Relaxed structures: TaNbW2Co12

One point defect at a time was put into TaNbW2Co12: Co vacancy (next to 8 Co, 2 Nb, 1 Ta and 1 W); W vacancy (site 1 of 2). The perfect cell has 48 atoms. Its lattice was held, and the atoms relaxed.

A neutral Co vacancy (next to 8 Co, 2 Nb, 1 Ta and 1 W) in TaNbW2Co12 (P3m1), 48-atom cell, spin-polarized, relaxed in r2SCAN:
47
Lattice="0 0 8.1641 0 8.8058 0 -7.6261 -4.4029 0" pbc="T T T"
W -7.624 -1.474 1.006
Co -5.084 -1.45 1.046
Co -6.316 0.699 1.047
Co -3.852 0.699 1.047
Co -1.227 0.715 1.046
W -5.084 2.932 1.005
Co -2.538 2.994 1.045
Co -6.374 5.125 1.043
Co -3.794 5.125 1.043
Co -1.315 5.118 1.046
W -2.544 7.332 1.006
Co -0.004 7.397 1.045
Co -7.614 -2.983 3.044
Co -6.29 -0.698 3.037
Co -3.878 -0.698 3.037
Co -1.242 -0.711 3.039
Co -5.084 1.429 3.041
Co -6.396 3.689 3.036
Co -3.773 3.689 3.036
Co -1.3 3.692 3.039
Co -2.554 5.823 3.044
W -5.084 -2.925 3.112
W -2.542 1.476 3.076
W 0 5.879 3.076
Nb -7.541 -1.474 5.111
Nb -2.627 -1.474 5.111
Co -6.282 0.668 5.087
Co -3.886 0.668 5.087
Co -1.233 0.7 5.077
Nb -5.084 2.941 5.115
Co -2.507 2.987 5.077
Co -6.442 5.061 5.075
Co -3.726 5.061 5.075
Co -1.309 5.103 5.077
Co -0.035 7.389 5.077
Ta -5.084 -2.91 7.07
Ta -2.54 1.483 7.137
Ta -0.002 5.886 7.137
Co -7.614 -2.989 7.159
Co -6.29 -0.681 7.176
Co -3.878 -0.681 7.176
Co -1.231 -0.701 7.165
Co -5.084 1.424 7.173
Co -6.404 3.705 7.168
Co -3.764 3.705 7.168
Co -1.311 3.702 7.165
Co -2.554 5.817 7.159

A neutral Co vacancy (next to 8 Co, 2 Nb, 1 Ta and 1 W) in TaNbW2Co12 (P3m1), 48-atom cell, spin-polarized, relaxed in PBEsol:
47
Lattice="0 0 8.1401 0 8.7822 0 -7.6056 -4.3911 0" pbc="T T T"
Co -6.361 -3.669 1.041
W -7.603 -1.454 1.003
W -2.538 -1.454 1.003
Co -5.07 -1.424 1.04
Co -6.284 0.723 1.047
Co -3.857 0.723 1.047
Co -1.212 0.709 1.043
W -5.07 2.922 1.003
Co -2.534 2.994 1.041
Co -3.78 5.113 1.041
Co -1.324 5.1 1.043
Co -0.001 7.385 1.041
Co -7.593 -2.982 3.035
Co -6.28 -0.718 3.022
Co -3.861 -0.718 3.022
Co -1.23 -0.709 3.034
Co -5.07 1.392 3.048
Co -6.39 3.688 3.027
Co -3.751 3.688 3.027
Co -1.306 3.682 3.034
Co -2.548 5.801 3.035
W -5.07 -2.9 3.117
W -7.603 1.459 3.072
W -2.538 1.459 3.072
Nb -7.5 -1.454 5.096
Nb -2.641 -1.454 5.096
Co -6.262 0.684 5.067
Co -3.879 0.684 5.067
Co -1.215 0.693 5.062
Nb -5.07 2.929 5.097
Co -2.497 2.977 5.062
Co -6.422 5.044 5.062
Co -3.719 5.044 5.062
Co -1.32 5.084 5.062
Co -0.039 7.368 5.062
Ta -5.07 -2.884 7.04
Co -7.593 -2.986 7.139
Co -1.221 -0.701 7.139
Co -5.07 1.393 7.131
Ta -2.535 1.465 7.111
Co -6.392 3.7 7.148
Co -3.748 3.7 7.148
Co -1.314 3.69 7.139
Co -2.548 5.797 7.139
Ta 0 5.856 7.111
Co -6.281 -0.696 7.162
Co -3.86 -0.696 7.162

A neutral W vacancy (site 1 of 2) in TaNbW2Co12 (P3m1), 48-atom cell, spin-polarized, relaxed in r2SCAN:
{"group": "P31m", "cell": {"a": 8.806, "c": 8.164}, "sites": [["Co", "3c", 0, 0.1633, 0.6365], ["Co", "3c", 0, 0.165, 0.1113], ["Co", "3c", 0, 0.4909, 0.8723], ["Co", "3c", 0, 0.4925, 0.3783], ["Co", "6d", 0.1587, 0.3307, 0.3786], ["Co", "6d", 0.16, 0.4918, 0.1232], ["Co", "6d", 0.1615, 0.4936, 0.627], ["Co", "6d", 0.1619, 0.3335, 0.8717], ["Nb", "1a", 0, 0, 0.3718], ["Nb", "2b", "1/3", "2/3", 0.3739], ["Ta", "3c", 0, 0.6643, 0.1259], ["W", "2b", "1/3", "2/3", 0.8768], ["W", "3c", 0, 0.6646, 0.6247]]}

A neutral W vacancy (site 1 of 2) in TaNbW2Co12 (P3m1), 48-atom cell, spin-polarized, relaxed in PBEsol:
{"group": "P31m", "cell": {"a": 8.782, "c": 8.14}, "sites": [["Co", "3c", 0, 0.1637, 0.6332], ["Co", "3c", 0, 0.1651, 0.1151], ["Co", "3c", 0, 0.4917, 0.8722], ["Co", "3c", 0, 0.4919, 0.3782], ["Co", "6d", 0.1579, 0.3312, 0.3787], ["Co", "6d", 0.1586, 0.4915, 0.1224], ["Co", "6d", 0.1597, 0.493, 0.6277], ["Co", "6d", 0.1599, 0.331, 0.8717], ["Nb", "1a", 0, 0, 0.3715], ["Nb", "2b", "1/3", "2/3", 0.3737], ["Ta", "3c", 0, 0.6651, 0.1261], ["W", "2b", "1/3", "2/3", 0.8767], ["W", "3c", 0, 0.6655, 0.6246]]}
